Relaxed structures: ScHfTe4

In ScHfTe4, one Hf atom in 4 was replaced by Ti, Zr or Nb. All runs used one cell of 24 atoms, in which the atoms and the lattice relaxed.

ScHfTe4 (P2/m), relaxed in HSE06+D3(BJ):
{"group": "P2/m", "cell": {"a": 6.433, "b": 3.857, "c": 6.715, "beta": 90.11}, "sites": [["Hf", "1f", 0, 0.5, 0.5], ["Sc", "1a", 0, 0, 0], ["Te", "2m", 0.276, 0, 0.6668], ["Te", "2n", 0.2747, 0.5, 0.1702]]}

Ti substituting for Hf in ScHfTe4 (P2/m), 1 in 4, relaxed in r2SCAN+D3(BJ):
{"group": "C2/m", "cell": {"a": 13.242, "b": 15.782, "c": 9.536, "beta": 133.95}, "sites": [["Hf", "2c", 0, 0, 0.5], ["Hf", "4h", 0, 0.2504, 0.5], ["Sc", "8j", 0.2495, 0.375, 0.9992], ["Te", "4i", 0.2032, 0.5, 0.17], ["Te", "4i", 0.2119, 0, 0.1811], ["Te", "8j", 0.0492, 0.1252, 0.3343], ["Te", "8j", 0.0492, 0.3788, 0.3404], ["Te", "8j", 0.2035, 0.2498, 0.1711], ["Ti", "2d", 0, 0.5, 0.5]]}

Ti substituting for Hf in ScHfTe4 (P2/m), 1 in 4, relaxed in rVV10:
{"group": "C2/m", "cell": {"a": 13.31, "b": 15.979, "c": 9.621, "beta": 133.74}, "sites": [["Hf", "2c", 0, 0, 0.5], ["Hf", "4h", 0, 0.2505, 0.5], ["Sc", "8j", 0.2495, 0.375, 0.999], ["Te", "4i", 0.0302, 0.5, 0.8199], ["Te", "4i", 0.0327, 0, 0.8309], ["Te", "8j", 0.0318, 0.25, 0.8299], ["Te", "8j", 0.2103, 0.3787, 0.6601], ["Te", "8j", 0.2165, 0.1251, 0.6661], ["Ti", "2d", 0, 0.5, 0.5]]}

Ti substituting for Hf in ScHfTe4 (P2/m), 1 in 4, relaxed in HSE06+D3(BJ):
{"group": "C2/m", "cell": {"a": 12.822, "b": 15.322, "c": 9.256, "beta": 133.75}, "sites": [["Hf", "2d", 0, 0.5, 0.5], ["Hf", "4h", 0, 0.2497, 0.5], ["Sc", "8j", 0.2496, 0.125, 0.9989], ["Te", "4i", 0.1965, 0, 0.1689], ["Te", "4i", 0.2061, 0.5, 0.1818], ["Te", "8j", 0.0547, 0.1207, 0.3389], ["Te", "8j", 0.0548, 0.3748, 0.3319], ["Te", "8j", 0.1967, 0.2499, 0.1707], ["Ti", "2c", 0, 0, 0.5]]}

Zr substituting for Hf in ScHfTe4 (P2/m), 1 in 4, relaxed in r2SCAN+D3(BJ):
{"group": "C2/m", "cell": {"a": 13.277, "b": 15.897, "c": 9.571, "beta": 133.88}, "sites": [["Hf", "2d", 0, 0.5, 0.5], ["Hf", "4h", 0, 0.2499, 0.5], ["Sc", "8j", 0.25, 0.3751, 0.0001], ["Te", "4i", 0.0338, 0.5, 0.8293], ["Te", "4i", 0.0343, 0, 0.832], ["Te", "8j", 0.034, 0.2501, 0.8295], ["Te", "8j", 0.2133, 0.3751, 0.6642], ["Te", "8j", 0.2147, 0.126, 0.6653], ["Zr", "2c", 0, 0, 0.5]]}

Zr substituting for Hf in ScHfTe4 (P2/m), 1 in 4, relaxed in rVV10:
{"group": "C2/m", "cell": {"a": 13.342, "b": 16.083, "c": 9.651, "beta": 133.66}, "sites": [["Hf", "2c", 0, 0, 0.5], ["Hf", "4h", 0, 0.2502, 0.5], ["Sc", "8j", 0.25, 0.3751, 0.9998], ["Te", "4i", 0.0331, 0, 0.8302], ["Te", "4i", 0.0335, 0.5, 0.8325], ["Te", "8j", 0.0333, 0.25, 0.8304], ["Te", "8j", 0.215, 0.125, 0.6648], ["Te", "8j", 0.2162, 0.3742, 0.6657], ["Zr", "2d", 0, 0.5, 0.5]]}

Zr substituting for Hf in ScHfTe4 (P2/m), 1 in 4, relaxed in HSE06+D3(BJ):
{"group": "C2/m", "cell": {"a": 12.861, "b": 15.425, "c": 9.291, "beta": 133.73}, "sites": [["Hf", "2c", 0, 0, 0.5], ["Hf", "4h", 0, 0.2501, 0.5], ["Sc", "8j", 0.2498, 0.3751, 0.9998], ["Te", "4i", 0.1963, 0, 0.1686], ["Te", "4i", 0.1977, 0.5, 0.1702], ["Te", "8j", 0.0547, 0.125, 0.3333], ["Te", "8j", 0.0552, 0.3745, 0.333], ["Te", "8j", 0.1976, 0.25, 0.1699], ["Zr", "2d", 0, 0.5, 0.5]]}

Nb substituting for Hf in ScHfTe4 (P2/m), 1 in 4, relaxed in r2SCAN+D3(BJ):
{"group": "C2/m", "cell": {"a": 13.25, "b": 15.763, "c": 9.545, "beta": 133.93}, "sites": [["Hf", "2c", 0, 0, 0.5], ["Hf", "4h", 0, 0.2504, 0.5], ["Nb", "2d", 0, 0.5, 0.5], ["Sc", "8j", 0.2497, 0.1251, 0.0002], ["Te", "4i", 0.0311, 0.5, 0.8219], ["Te", "4i", 0.0332, 0, 0.83], ["Te", "8j", 0.0328, 0.2504, 0.829], ["Te", "8j", 0.2112, 0.378, 0.6608], ["Te", "8j", 0.2149, 0.1253, 0.6656]]}

Nb substituting for Hf in ScHfTe4 (P2/m), 1 in 4, relaxed in rVV10:
{"group": "C2/m", "cell": {"a": 13.316, "b": 15.96, "c": 9.627, "beta": 133.73}, "sites": [["Hf", "2d", 0, 0.5, 0.5], ["Hf", "4h", 0, 0.2494, 0.5], ["Nb", "2c", 0, 0, 0.5], ["Sc", "8j", 0.2499, 0.3749, 0.0005], ["Te", "4i", 0.0302, 0, 0.8227], ["Te", "4i", 0.0326, 0.5, 0.8307], ["Te", "8j", 0.0322, 0.2498, 0.8299], ["Te", "8j", 0.213, 0.1221, 0.6615], ["Te", "8j", 0.2165, 0.3747, 0.6663]]}

Nb substituting for Hf in ScHfTe4 (P2/m), 1 in 4, relaxed in HSE06+D3(BJ):
{"group": "C2/m", "cell": {"a": 12.784, "b": 15.352, "c": 9.251, "beta": 133.7}, "sites": [["Hf", "2c", 0, 0, 0.5], ["Hf", "4h", 0, 0.2506, 0.5], ["Nb", "2d", 0, 0.5, 0.5], ["Sc", "8j", 0.2494, 0.3749, 0.9991], ["Te", "4i", 0.1961, 0.5, 0.1686], ["Te", "4i", 0.2025, 0, 0.1778], ["Te", "8j", 0.0553, 0.1253, 0.3327], ["Te", "8j", 0.0566, 0.3784, 0.3381], ["Te", "8j", 0.1966, 0.25, 0.1695]]}
